Relaxed structures: Sc4Ru3Si

Films of Sc4Ru3Si with (110) faces were cut to different thicknesses. Each has the bulk's composition, and bare surfaces. Indices refer to the conventional cell of the ordered crystal (P4/mmm). The in-plane lattice was held at the bulk's, and all atoms relaxed.

The (110) surface of Sc4Ru3Si (P4/mmm), 4.6 Å film, relaxed in r2SCAN:
16
Lattice="12.4834 0 0 0 4.6127 0 0 0 15.2873" pbc="T T F"
Si 6.242 0 6.256
Sc 1.607 2.306 6.542
Sc 4.692 2.306 6.502
Sc 7.792 2.306 6.502
Sc 10.877 2.306 6.542
Ru 3.335 0 6.601
Ru 9.148 0 6.601
Ru 0 0 6.699
Ru 0 2.306 8.589
Sc 1.607 0 8.746
Sc 10.877 0 8.746
Ru 3.335 2.306 8.686
Ru 9.148 2.306 8.686
Sc 4.692 0 8.786
Sc 7.792 0 8.786
Si 6.242 2.306 9.032

The (110) surface of Sc4Ru3Si (P4/mmm), 4.6 Å film, relaxed in PBEsol:
16
Lattice="12.3485 0 0 0 4.5749 0 0 0 15.2873" pbc="T T F"
Si 6.174 0 6.329
Sc 1.587 2.287 6.537
Sc 4.634 2.287 6.485
Sc 7.714 2.287 6.485
Sc 10.761 2.287 6.537
Ru 3.304 0 6.624
Ru 9.044 0 6.624
Ru 0 0 6.72
Ru 0 2.287 8.567
Sc 1.587 0 8.75
Sc 10.761 0 8.75
Ru 3.304 2.287 8.664
Ru 9.044 2.287 8.664
Sc 4.634 0 8.803
Sc 7.714 0 8.803
Si 6.174 2.287 8.958

The (110) surface of Sc4Ru3Si (P4/mmm), 6.9 Å film, relaxed in r2SCAN:
24
Lattice="12.4834 0 0 0 4.6127 0 0 0 17.5746" pbc="T T F"
Si 6.242 0 6.205
Sc 4.7 2.306 6.44
Sc 7.783 2.306 6.44
Ru 0 0 6.637
Ru 3.269 0 6.583
Ru 9.215 0 6.583
Sc 1.592 2.306 6.581
Sc 10.891 2.306 6.581
Sc 1.584 0 8.787
Sc 4.68 0 8.787
Sc 7.803 0 8.787
Sc 10.899 0 8.787
Ru 0 2.306 8.787
Ru 3.274 2.306 8.787
Si 6.242 2.306 8.787
Ru 9.209 2.306 8.787
Ru 0 0 10.937
Ru 3.269 0 10.992
Ru 9.215 0 10.992
Sc 1.592 2.306 10.993
Sc 10.891 2.306 10.993
Sc 4.7 2.306 11.134
Sc 7.783 2.306 11.134
Si 6.242 0 11.37

The (110) surface of Sc4Ru3Si (P4/mmm), 6.9 Å film, relaxed in PBEsol:
24
Lattice="12.3485 0 0 0 4.5749 0 0 0 17.5746" pbc="T T F"
Si 6.174 0 6.265
Sc 4.64 2.287 6.449
Sc 7.709 2.287 6.449
Ru 3.237 0 6.612
Ru 9.112 0 6.612
Sc 1.57 2.287 6.587
Sc 10.779 2.287 6.587
Ru 0 0 6.664
Sc 1.572 0 8.787
Sc 4.64 0 8.787
Sc 7.709 0 8.787
Sc 10.776 0 8.787
Ru 0 2.287 8.787
Ru 3.243 2.287 8.787
Si 6.174 2.287 8.787
Ru 9.105 2.287 8.787
Ru 0 0 10.911
Ru 3.237 0 10.962
Ru 9.112 0 10.962
Sc 1.57 2.287 10.988
Sc 10.779 2.287 10.988
Sc 4.64 2.287 11.126
Sc 7.709 2.287 11.126
Si 6.174 0 11.31

The (110) surface of Sc4Ru3Si (P4/mmm), 9.1 Å film, relaxed in r2SCAN:
32
Lattice="12.4834 0 0 0 4.6127 0 0 0 19.862" pbc="T T F"
Si 6.242 0 6.181
Sc 4.7 2.306 6.418
Sc 7.783 2.306 6.418
Ru 3.234 0 6.567
Ru 9.25 0 6.567
Sc 1.588 2.306 6.61
Sc 10.895 2.306 6.61
Ru 0 0 6.651
Sc 4.666 0 8.724
Sc 7.818 0 8.724
Sc 1.578 0 8.808
Sc 10.905 0 8.808
Ru 0 2.306 8.8
Ru 3.262 2.306 8.77
Si 6.242 2.306 8.763
Ru 9.222 2.306 8.77
Ru 0 0 11.062
Ru 3.262 0 11.092
Si 6.242 0 11.099
Ru 9.222 0 11.092
Sc 1.578 2.306 11.054
Sc 4.666 2.306 11.138
Sc 7.818 2.306 11.138
Sc 10.905 2.306 11.054
Ru 0 2.306 13.211
Sc 1.588 0 13.252
Sc 10.895 0 13.252
Ru 3.234 2.306 13.295
Ru 9.25 2.306 13.295
Sc 4.7 0 13.444
Sc 7.783 0 13.444
Si 6.242 2.306 13.681

The (110) surface of Sc4Ru3Si (P4/mmm), 9.1 Å film, relaxed in PBEsol:
32
Lattice="12.3485 0 0 0 4.5749 0 0 0 19.862" pbc="T T F"
Si 6.174 0 6.285
Sc 4.628 2.287 6.426
Sc 7.721 2.287 6.426
Ru 3.213 0 6.613
Ru 9.136 0 6.613
Sc 1.564 2.287 6.625
Sc 10.785 2.287 6.625
Ru 0 0 6.696
Sc 1.564 0 8.82
Sc 4.619 0 8.75
Sc 7.729 0 8.75
Sc 10.785 0 8.82
Ru 0 2.287 8.803
Ru 3.228 2.287 8.77
Si 6.174 2.287 8.757
Ru 9.121 2.287 8.77
Sc 1.564 2.287 11.042
Sc 10.785 2.287 11.042
Ru 0 0 11.059
Ru 3.228 0 11.092
Si 6.174 0 11.105
Ru 9.121 0 11.092
Sc 4.619 2.287 11.112
Sc 7.729 2.287 11.112
Sc 1.564 0 13.237
Sc 10.785 0 13.237
Ru 0 2.287 13.166
Ru 3.213 2.287 13.249
Ru 9.136 2.287 13.249
Sc 4.628 0 13.436
Sc 7.721 0 13.436
Si 6.174 2.287 13.577

The (110) surface of Sc4Ru3Si (P4/mmm), 11.4 Å film, relaxed in r2SCAN:
40
Lattice="12.4834 0 0 0 4.6127 0 0 0 22.1493" pbc="T T F"
Si 6.242 0 6.176
Sc 4.696 2.306 6.404
Sc 7.787 2.306 6.404
Ru 0 0 6.648
Ru 3.217 0 6.562
Ru 9.266 0 6.562
Sc 1.58 2.306 6.616
Sc 10.904 2.306 6.616
Sc 4.651 0 8.706
Sc 7.833 0 8.706
Si 6.242 2.306 8.746
Sc 1.569 0 8.823
Sc 10.915 0 8.823
Ru 0 2.306 8.813
Ru 3.245 2.306 8.763
Ru 9.238 2.306 8.763
Ru 0 0 11.075
Ru 3.259 0 11.075
Si 6.242 0 11.075
Ru 9.224 0 11.075
Sc 1.57 2.306 11.075
Sc 4.647 2.306 11.075
Sc 7.837 2.306 11.075
Sc 10.914 2.306 11.075
Sc 1.569 0 13.326
Sc 10.915 0 13.326
Ru 0 2.306 13.337
Sc 4.651 0 13.443
Sc 7.833 0 13.443
Ru 3.245 2.306 13.386
Si 6.242 2.306 13.403
Ru 9.238 2.306 13.386
Ru 0 0 15.501
Sc 1.58 2.306 15.533
Sc 10.904 2.306 15.533
Ru 3.217 0 15.587
Ru 9.266 0 15.587
Sc 4.696 2.306 15.745
Sc 7.787 2.306 15.745
Si 6.242 0 15.974

The (110) surface of Sc4Ru3Si (P4/mmm), 11.4 Å film, relaxed in PBEsol:
40
Lattice="12.3485 0 0 0 4.5749 0 0 0 22.1493" pbc="T T F"
Si 6.174 0 6.27
Sc 4.628 2.287 6.43
Sc 7.72 2.287 6.43
Ru 3.192 0 6.614
Ru 9.157 0 6.614
Sc 1.555 2.287 6.64
Sc 10.793 2.287 6.64
Ru 0 0 6.704
Sc 4.607 0 8.735
Sc 7.741 0 8.735
Sc 1.555 0 8.844
Sc 10.793 0 8.844
Ru 0 2.287 8.828
Ru 3.213 2.287 8.78
Si 6.174 2.287 8.757
Ru 9.136 2.287 8.78
Ru 0 0 11.075
Ru 3.223 0 11.075
Si 6.174 0 11.075
Ru 9.125 0 11.075
Sc 1.553 2.287 11.075
Sc 4.603 2.287 11.075
Sc 7.746 2.287 11.075
Sc 10.795 2.287 11.075
Sc 1.555 0 13.306
Sc 10.793 0 13.306
Ru 0 2.287 13.321
Sc 4.607 0 13.414
Sc 7.741 0 13.414
Ru 3.213 2.287 13.369
Si 6.174 2.287 13.393
Ru 9.136 2.287 13.369
Ru 0 0 15.446
Ru 3.192 0 15.535
Ru 9.157 0 15.535
Sc 1.555 2.287 15.51
Sc 10.793 2.287 15.51
Sc 4.628 2.287 15.719
Sc 7.72 2.287 15.719
Si 6.174 0 15.88
